Relaxed structures: RbCrC2O6

In RbCrC2O6, one C atom in 8 was replaced by B, Si or Ge. All runs used one cell of 40 atoms, in which the atoms and the lattice relaxed.

RbCrC2O6 (R-3), spin-polarized, relaxed in HSE06:
{"group": "R-3", "cell": {"a": 4.799, "c": 19.376}, "sites": [["C", "6c", 0, 0, 0.223], ["Cr", "3b", 0, 0, 0.5], ["O", "18f", 0.0438, 0.4323, 0.8919], ["Rb", "3a", 0, 0, 0]]}

RbCrC2O6 (R-3), spin-polarized, relaxed in PBEsol:
{"group": "R-3", "cell": {"a": 4.785, "c": 19.107}, "sites": [["C", "6c", 0, 0, 0.2231], ["Cr", "3b", 0, 0, 0.5], ["O", "18f", 0.0426, 0.4258, 0.892], ["Rb", "3a", 0, 0, 0]]}

RbCrC2O6 (R-3), spin-polarized, relaxed in r2SCAN+rVV10:
{"group": "R-3", "cell": {"a": 4.778, "c": 19.051}, "sites": [["C", "6c", 0, 0, 0.2238], ["Cr", "3b", 0, 0, 0.5], ["O", "18f", 0.0433, 0.6169, 0.8927], ["Rb", "3a", 0, 0, 0]]}

B substituting for C in RbCrC2O6 (R-3), 1 in 8, spin-polarized, relaxed in HSE06:
{"group": "R3", "cell": {"a": 9.643, "c": 19.271}, "sites": [["B", "3a", 0, 0, 0.7758], ["C", "3a", 0, 0, 0.2241], ["C", "9b", 0.1654, 0.8316, 0.1111], ["C", "9b", 0.1665, 0.3335, 0.5562], ["Cr", "3a", 0, 0, 0.5003], ["Cr", "9b", 0.1665, 0.8327, 0.8328], ["O", "9b", 0.0218, 0.806, 0.1085], ["O", "9b", 0.0251, 0.3074, 0.1092], ["O", "9b", 0.0509, 0.1889, 0.5591], ["O", "9b", 0.0509, 0.6887, 0.5576], ["O", "9b", 0.056, 0.8967, 0.7713], ["O", "9b", 0.1382, 0.4495, 0.5587], ["O", "9b", 0.1451, 0.0301, 0.2264], ["O", "9b", 0.189, 0.1415, 0.4421], ["Rb", "3a", 0, 0, 0], ["Rb", "9b", 0.1676, 0.8316, 0.3336]]}

B substituting for C in RbCrC2O6 (R-3), 1 in 8, spin-polarized, relaxed in PBEsol:
{"group": "R3", "cell": {"a": 9.604, "c": 18.95}, "sites": [["B", "3a", 0, 0, 0.7767], ["C", "3a", 0, 0, 0.2239], ["C", "9b", 0.1655, 0.832, 0.111], ["C", "9b", 0.1664, 0.3337, 0.556], ["Cr", "3a", 0, 0, 0.5001], ["Cr", "9b", 0.0012, 0.5016, 0.4988], ["O", "9b", 0.0212, 0.809, 0.1085], ["O", "9b", 0.0239, 0.3811, 0.7757], ["O", "9b", 0.0476, 0.1884, 0.5589], ["O", "9b", 0.0479, 0.688, 0.5576], ["O", "9b", 0.0524, 0.8912, 0.7717], ["O", "9b", 0.1406, 0.4529, 0.5587], ["O", "9b", 0.1465, 0.0292, 0.2262], ["O", "9b", 0.1886, 0.1437, 0.4419], ["Rb", "3a", 0, 0, 0.9999], ["Rb", "9b", 0.1692, 0.8296, 0.3347]]}

B substituting for C in RbCrC2O6 (R-3), 1 in 8, spin-polarized, relaxed in r2SCAN:
{"group": "R3", "cell": {"a": 9.624, "c": 19.116}, "sites": [["B", "3a", 0, 0, 0.7762], ["C", "3a", 0, 0, 0.224], ["C", "9b", 0.1655, 0.8319, 0.1108], ["C", "9b", 0.1665, 0.3337, 0.5563], ["Cr", "3a", 0, 0, 0.5002], ["Cr", "9b", 0.001, 0.5016, 0.4989], ["O", "9b", 0.0218, 0.8084, 0.1083], ["O", "9b", 0.0243, 0.3822, 0.7755], ["O", "9b", 0.0489, 0.1889, 0.5593], ["O", "9b", 0.049, 0.6884, 0.5579], ["O", "9b", 0.0531, 0.8929, 0.7715], ["O", "9b", 0.14, 0.4517, 0.5588], ["O", "9b", 0.1459, 0.0298, 0.2264], ["O", "9b", 0.1891, 0.1433, 0.4418], ["Rb", "3a", 0, 0, 0.9999], ["Rb", "9b", 0.1684, 0.8303, 0.3343]]}

B substituting for C in RbCrC2O6 (R-3), 1 in 8, spin-polarized, relaxed in r2SCAN+rVV10:
{"group": "R3", "cell": {"a": 9.596, "c": 18.865}, "sites": [["B", "3a", 0, 0, 0.7753], ["C", "3a", 0, 0, 0.2248], ["C", "9b", 0.1655, 0.832, 0.1102], ["C", "9b", 0.1665, 0.3337, 0.5569], ["Cr", "3a", 0, 0, 0.5002], ["Cr", "9b", 0.001, 0.5015, 0.4989], ["O", "9b", 0.0216, 0.809, 0.1078], ["O", "9b", 0.0238, 0.3815, 0.775], ["O", "9b", 0.0483, 0.1887, 0.5599], ["O", "9b", 0.0484, 0.6882, 0.5586], ["O", "9b", 0.0525, 0.892, 0.7707], ["O", "9b", 0.1405, 0.4524, 0.5594], ["O", "9b", 0.1462, 0.0294, 0.2271], ["O", "9b", 0.189, 0.1437, 0.4412], ["Rb", "3a", 0, 0, 0.9999], ["Rb", "9b", 0.1684, 0.8303, 0.3343]]}

Si substituting for C in RbCrC2O6 (R-3), 1 in 8, spin-polarized, relaxed in HSE06:
{"group": "R3", "cell": {"a": 9.712, "c": 19.347}, "sites": [["C", "3a", 0, 0, 0.2269], ["C", "9b", 0.0007, 0.4968, 0.7787], ["C", "9b", 0.1654, 0.8293, 0.5542], ["Cr", "3a", 0, 0, 0.5008], ["Cr", "9b", 0.1687, 0.8266, 0.833], ["O", "9b", 0.0206, 0.3066, 0.1086], ["O", "9b", 0.0286, 0.815, 0.1113], ["O", "9b", 0.0408, 0.8655, 0.7696], ["O", "9b", 0.0489, 0.6871, 0.5589], ["O", "9b", 0.0532, 0.1939, 0.5579], ["O", "9b", 0.1438, 0.0291, 0.2289], ["O", "9b", 0.1474, 0.4554, 0.552], ["O", "9b", 0.1913, 0.1382, 0.4433], ["Rb", "3a", 0, 0, 0.001], ["Rb", "9b", 0.0044, 0.5032, 0.9999], ["Si", "3a", 0, 0, 0.782]]}

Si substituting for C in RbCrC2O6 (R-3), 1 in 8, spin-polarized, relaxed in PBEsol:
{"group": "R3", "cell": {"a": 9.667, "c": 19.104}, "sites": [["C", "3a", 0, 0, 0.2271], ["C", "9b", 0.0005, 0.4974, 0.7786], ["C", "9b", 0.1646, 0.8271, 0.5536], ["Cr", "3a", 0, 0, 0.501], ["Cr", "9b", 0.1697, 0.8272, 0.8327], ["O", "9b", 0.0207, 0.3095, 0.1081], ["O", "9b", 0.0275, 0.8174, 0.111], ["O", "9b", 0.0394, 0.8634, 0.7697], ["O", "9b", 0.0443, 0.6849, 0.5588], ["O", "9b", 0.051, 0.1957, 0.5578], ["O", "9b", 0.144, 0.0247, 0.229], ["O", "9b", 0.154, 0.4618, 0.5503], ["O", "9b", 0.1905, 0.1417, 0.4437], ["Rb", "3a", 0, 0, 0.0015], ["Rb", "9b", 0.0001, 0.5008, 0.0005], ["Si", "3a", 0, 0, 0.7884]]}

Si substituting for C in RbCrC2O6 (R-3), 1 in 8, spin-polarized, relaxed in r2SCAN:
{"group": "R3", "cell": {"a": 9.701, "c": 19.227}, "sites": [["C", "3a", 0, 0, 0.2271], ["C", "9b", 0.0007, 0.4969, 0.7785], ["C", "9b", 0.1655, 0.8295, 0.5546], ["Cr", "3a", 0, 0, 0.5009], ["Cr", "9b", 0.1688, 0.8267, 0.833], ["O", "9b", 0.0206, 0.3085, 0.1084], ["O", "9b", 0.0285, 0.817, 0.1111], ["O", "9b", 0.0394, 0.8639, 0.7689], ["O", "9b", 0.0472, 0.6871, 0.5591], ["O", "9b", 0.0511, 0.1937, 0.5583], ["O", "9b", 0.144, 0.0275, 0.2292], ["O", "9b", 0.1487, 0.4571, 0.5525], ["O", "9b", 0.1913, 0.1403, 0.4431], ["Rb", "3a", 0, 0, 0.0007], ["Rb", "9b", 0.0046, 0.5028, 0.9999], ["Si", "3a", 0, 0, 0.7817]]}

Si substituting for C in RbCrC2O6 (R-3), 1 in 8, spin-polarized, relaxed in r2SCAN+rVV10:
{"group": "R3", "cell": {"a": 9.671, "c": 18.99}, "sites": [["C", "3a", 0, 0, 0.2278], ["C", "9b", 0.0007, 0.497, 0.778], ["C", "9b", 0.1655, 0.8294, 0.5551], ["Cr", "3a", 0, 0, 0.501], ["Cr", "9b", 0.1689, 0.8268, 0.833], ["O", "9b", 0.0205, 0.3092, 0.1078], ["O", "9b", 0.0283, 0.8178, 0.1106], ["O", "9b", 0.0392, 0.8633, 0.7681], ["O", "9b", 0.0465, 0.6869, 0.5597], ["O", "9b", 0.0504, 0.1936, 0.5589], ["O", "9b", 0.1443, 0.0273, 0.2298], ["O", "9b", 0.1494, 0.458, 0.5529], ["O", "9b", 0.1911, 0.141, 0.4426], ["Rb", "3a", 0, 0, 0.0005], ["Rb", "9b", 0.0046, 0.5025, 0.9998], ["Si", "3a", 0, 0, 0.7813]]}

Ge substituting for C in RbCrC2O6 (R-3), 1 in 8, spin-polarized, relaxed in HSE06:
{"group": "R3", "cell": {"a": 9.735, "c": 19.397}, "sites": [["C", "3a", 0, 0, 0.2281], ["C", "9b", 0.0007, 0.4961, 0.7791], ["C", "9b", 0.1641, 0.8262, 0.553], ["Cr", "3a", 0, 0, 0.5005], ["Cr", "9b", 0.17, 0.8249, 0.8325], ["Ge", "3a", 0, 0, 0.7918], ["O", "9b", 0.0208, 0.3076, 0.1085], ["O", "9b", 0.0305, 0.8179, 0.112], ["O", "9b", 0.0427, 0.8575, 0.7687], ["O", "9b", 0.0477, 0.6853, 0.559], ["O", "9b", 0.0551, 0.1973, 0.5569], ["O", "9b", 0.1431, 0.0279, 0.2299], ["O", "9b", 0.1529, 0.4592, 0.5488], ["O", "9b", 0.1919, 0.1387, 0.4439], ["Rb", "3a", 0, 0, 0.0023], ["Rb", "9b", 0.0011, 0.5009, 0.0002]]}

Ge substituting for C in RbCrC2O6 (R-3), 1 in 8, spin-polarized, relaxed in PBEsol:
{"group": "R3", "cell": {"a": 9.701, "c": 19.119}, "sites": [["C", "3a", 0, 0, 0.2284], ["C", "9b", 0.0004, 0.4969, 0.7789], ["C", "9b", 0.1636, 0.825, 0.5526], ["Cr", "3a", 0, 0, 0.5007], ["Cr", "9b", 0.1711, 0.8257, 0.8321], ["Ge", "3a", 0, 0, 0.7974], ["O", "9b", 0.0212, 0.3103, 0.1081], ["O", "9b", 0.0292, 0.8198, 0.1116], ["O", "9b", 0.0433, 0.8575, 0.7681], ["O", "9b", 0.0442, 0.6838, 0.5586], ["O", "9b", 0.0528, 0.1982, 0.557], ["O", "9b", 0.1434, 0.0243, 0.23], ["O", "9b", 0.1567, 0.4637, 0.5483], ["O", "9b", 0.1911, 0.1422, 0.4442], ["Rb", "3a", 0, 0, 0.0029], ["Rb", "9b", 0.1679, 0.336, 0.3339]]}

Ge substituting for C in RbCrC2O6 (R-3), 1 in 8, spin-polarized, relaxed in r2SCAN:
{"group": "R3", "cell": {"a": 9.724, "c": 19.274}, "sites": [["C", "3a", 0, 0, 0.2285], ["C", "9b", 0.0007, 0.4964, 0.7788], ["C", "9b", 0.1641, 0.8262, 0.5532], ["Cr", "3a", 0, 0, 0.5005], ["Cr", "9b", 0.1705, 0.8251, 0.8324], ["Ge", "3a", 0, 0, 0.7929], ["O", "9b", 0.021, 0.3096, 0.1082], ["O", "9b", 0.0302, 0.8198, 0.1117], ["O", "9b", 0.042, 0.8567, 0.7681], ["O", "9b", 0.0459, 0.6852, 0.5592], ["O", "9b", 0.0532, 0.1972, 0.5573], ["O", "9b", 0.1433, 0.0261, 0.2302], ["O", "9b", 0.1542, 0.4609, 0.5491], ["O", "9b", 0.1919, 0.1411, 0.4437], ["Rb", "3a", 0, 0, 0.0018], ["Rb", "9b", 0.0004, 0.5, 0.0002]]}

Ge substituting for C in RbCrC2O6 (R-3), 1 in 8, spin-polarized, relaxed in r2SCAN+rVV10:
{"group": "R3", "cell": {"a": 9.691, "c": 19.037}, "sites": [["C", "3a", 0, 0, 0.2293], ["C", "9b", 0.0007, 0.4966, 0.7782], ["C", "9b", 0.1639, 0.826, 0.5538], ["Cr", "3a", 0, 0, 0.5004], ["Cr", "9b", 0.1708, 0.8254, 0.8324], ["Ge", "3a", 0, 0, 0.793], ["O", "9b", 0.0212, 0.3104, 0.1077], ["O", "9b", 0.0299, 0.8205, 0.1112], ["O", "9b", 0.0422, 0.8566, 0.7674], ["O", "9b", 0.0452, 0.6848, 0.5598], ["O", "9b", 0.0526, 0.1971, 0.5578], ["O", "9b", 0.1436, 0.0257, 0.231], ["O", "9b", 0.155, 0.4619, 0.5496], ["O", "9b", 0.1913, 0.7163, 0.1098], ["Rb", "3a", 0, 0, 0.0014], ["Rb", "9b", 0.166, 0.3336, 0.3335]]}
